Relaxed structures: Li2Sn2Se3

In Li2Sn2Se3, one Li atom in 10 was replaced by Na, Mg or Pd. All runs used one cell of 35 atoms, in which the atoms and the lattice relaxed.

Li2Sn2Se3 (P-1), relaxed in PBEsol:
{"group": "P-1", "cell": {"a": 4.261, "b": 6.634, "c": 6.842, "alpha": 64.42, "beta": 71.93, "gamma": 90.0}, "sites": [["Li", "2i", 0.2019, 0.0727, 0.5965], ["Se", "1a", 0, 0, 0], ["Se", "2i", 0.2159, 0.6989, 0.5691], ["Sn", "2i", 0.4135, 0.6517, 0.1715]]}

Na substituting for Li in Li2Sn2Se3 (P-1), 1 in 10, relaxed in PBEsol:
35
Lattice="-6.6887 6.4267 0.0285 -3.5895 -6.4127 -5.8833 -3.0738 -8.5566 5.9183" pbc="T T T"
Se -7.446 -2.117 -4.087
Se -7.41 -6.284 -4.043
Sn -10.186 -2.127 -3.86
Sn -3.423 -4.277 -3.827
Sn -6.753 -8.523 -1.992
Sn -6.837 -4.227 -1.978
Sn -6.854 -0.06 -2.002
Se -2.68 -2.157 -1.858
Se -9.488 -8.567 -1.736
Se -9.545 -4.28 -1.694
Se -9.574 0.059 -1.748
Li -9.117 -6.421 -0.36
Li -2.375 -4.301 -0.375
Li -9.335 -2.103 -0.427
Li -2.382 0.026 -0.363
Li -9.055 -10.687 -0.311
Se -6.618 -10.656 0.005
Se -6.696 -6.428 0.041
Se -6.643 2.176 0.004
Se -6.99 -2.11 0.15
Na -4.333 -2.126 0.321
Li -10.889 -8.559 0.427
Li -4.269 -6.398 0.391
Li -4.223 2.171 0.415
Li -10.892 -4.3 0.5
Se -3.87 -8.523 1.773
Se -10.474 -6.454 1.805
Se -3.783 -4.376 1.823
Sn -6.573 -8.584 2.09
Sn -6.566 0.065 2.128
Sn -6.538 -4.323 2.159
Sn -3.17 -6.421 3.799
Sn -9.74 -4.271 3.852
Se -5.885 -6.414 4.201
Se -9.725 -2.191 5.921

Na substituting for Li in Li2Sn2Se3 (P-1), 1 in 10, relaxed in r2SCAN (doubtful: the cells may differ in a second way, such as a distortion that only some of them made, so their differences needn't come from the stated change):
35
Lattice="-6.7978 6.6338 0.0153 -3.6669 -6.6264 -5.9761 -3.1182 -8.8388 5.9952" pbc="T T T"
Se -7.586 -2.19 -4.155
Sn -10.343 -2.219 -3.896
Sn -3.395 -4.421 -3.757
Sn -7.051 -4.377 -2.195
Sn -6.951 -0.046 -2.074
Sn -6.885 -8.859 -1.872
Se -9.635 -8.99 -1.798
Se -2.807 -2.339 -1.813
Se -9.696 0.05 -1.815
Se -9.654 -4.296 -1.629
Li -9.362 -6.628 -0.541
Li -2.447 -4.512 -0.401
Li -2.507 0.084 -0.428
Li -9.267 -2.148 -0.314
Li -9.132 -11.032 -0.241
Se -6.672 -10.868 0.035
Se -6.909 -6.818 -0.019
Se -6.803 2.261 0.015
Se -6.87 6.4 -0.025
Se -6.855 -1.896 0.057
Li -11.182 -8.866 0.329
Li -4.446 -6.678 0.256
Li -4.355 2.339 0.368
Li -11.02 -4.43 0.531
Na -4.197 -2.234 0.668
Se -10.728 -6.709 1.64
Se -3.95 -8.754 1.814
Se -3.865 -4.744 1.765
Se -3.947 0.304 1.797
Sn -6.687 0.135 1.941
Sn -6.702 -8.863 1.968
Sn -6.53 -4.518 2.367
Sn -3.278 -6.725 3.714
Sn -10.034 -4.408 3.998
Se -5.955 -6.504 4.315

Mg substituting for Li in Li2Sn2Se3 (P-1), 1 in 10, relaxed in PBEsol:
35
Lattice="-6.65 6.3852 0.0126 -3.5921 -6.38 -5.8437 -3.0547 -8.5161 5.8706" pbc="T T T"
Se -7.396 -2.133 -4.077
Sn -3.548 -4.299 -3.78
Sn -10.17 -2.14 -3.784
Sn -6.738 0.011 -2.083
Sn -6.692 -8.531 -1.961
Sn -6.708 -4.2 -2.022
Se -2.866 -2.133 -1.752
Se -9.476 -8.497 -1.736
Se -9.498 -4.266 -1.74
Se -9.511 0.002 -1.749
Li -2.372 -4.299 -0.408
Li -9.182 -2.117 -0.395
Li -2.371 0.038 -0.432
Li -9.059 -10.625 -0.35
Li -9.063 -6.384 -0.34
Se -6.645 -10.646 0.027
Se -6.645 -6.37 0.032
Se -6.767 -2.147 0.022
Se -6.624 2.135 0.005
Li -10.846 -8.514 0.423
Li -4.226 -6.374 0.413
Li -10.884 -4.27 0.435
Mg -4.281 -2.126 0.389
Li -4.207 2.13 0.37
Se -3.783 -4.239 1.748
Se -3.78 0.001 1.726
Se -3.816 -8.524 1.784
Se -10.459 -6.379 1.807
Sn -6.589 -8.481 2.06
Sn -6.59 0.085 2.143
Sn -6.605 -4.305 2.163
Sn -3.083 -6.445 3.844
Sn -9.725 -4.291 3.806
Se -5.868 -6.362 4.104
Se -9.672 -2.123 5.861

Mg substituting for Li in Li2Sn2Se3 (P-1), 1 in 10, relaxed in r2SCAN (doubtful: the cells may differ in a second way, such as a distortion that only some of them made, so their differences needn't come from the stated change):
35
Lattice="-6.8783 6.4824 0.0092 -3.7351 -6.4944 -5.8942 -3.17 -8.6598 5.9077" pbc="T T T"
Se -7.735 -2.087 -4.173
Sn -10.484 -2.273 -3.909
Sn -3.619 -4.478 -3.765
Sn -7.011 -8.785 -2.053
Sn -7.066 -0.17 -2.147
Sn -7.006 -4.375 -1.943
Se -9.761 -8.544 -1.685
Se -9.797 -4.356 -1.749
Se -2.947 -2.129 -1.749
Se -9.787 0.083 -1.702
Li -9.491 -2.131 -0.401
Li -2.443 0.029 -0.417
Li -9.345 -10.774 -0.308
Li -2.386 -4.325 -0.325
Li -9.32 -6.474 -0.245
Se -7.028 -2.212 -0.055
Se -6.901 -15.1 -0.001
Se -6.89 -10.739 0.008
Se -6.821 2.259 -0.015
Se -6.87 -6.378 0.075
Li -11.314 -8.62 0.347
Mg -4.518 -2.141 0.287
Li -4.409 -6.422 0.389
Li -11.321 -4.348 0.36
Li -4.37 2.178 0.355
Se -4.008 -0.013 1.633
Se -4.023 -8.606 1.728
Se -3.962 -4.198 1.729
Se -10.9 -6.445 1.773
Sn -6.775 -8.804 2.067
Sn -6.817 -4.536 2.221
Sn -6.707 -0.004 2.29
Sn -3.285 -6.719 3.807
Sn -10.089 -4.538 3.773
Se -6.014 -6.405 4.195

Pd substituting for Li in Li2Sn2Se3 (P-1), 1 in 10, relaxed in PBEsol:
35
Lattice="-6.4925 6.4512 -0.0195 -3.4282 -6.3339 -5.9225 -2.8387 -8.4819 5.9317" pbc="T T T"
Se -7.091 -2.008 -4.155
Se -7.108 -6.289 -4.017
Sn -9.817 -2.059 -3.894
Sn -3.435 -4.208 -3.823
Sn -6.464 0.151 -2.165
Sn -6.436 -4.234 -2.085
Sn -6.378 -8.391 -2.035
Se -9.115 -8.371 -1.794
Se -9.161 -4.126 -1.783
Se -2.821 -2.142 -1.822
Se -9.192 0.128 -1.827
Li -8.782 -10.541 -0.54
Li -8.86 -2.009 -0.491
Li -8.734 -6.246 -0.444
Li -2.266 -4.204 -0.443
Li -2.536 -0.144 -0.326
Se -6.455 -1.737 -0.079
Se -6.389 -10.592 0.016
Se -6.329 -6.291 0.002
Se -0.073 -0.06 0.022
Se -6.345 2.229 -0.039
Li -10.405 -8.4 0.414
Li -10.476 -4.12 0.408
Pd -4.213 -2.569 0.362
Li -3.922 -6.288 0.467
Li -3.961 2.134 0.502
Se -10.065 -6.233 1.729
Se -3.552 -8.465 1.779
Se -3.265 -4.294 1.892
Sn -6.03 -3.953 1.909
Sn -6.428 0.151 2.05
Sn -6.269 -8.405 2.134
Sn -9.4 -4.099 3.797
Sn -2.929 -6.395 3.995
Se -5.638 -6.454 4.187
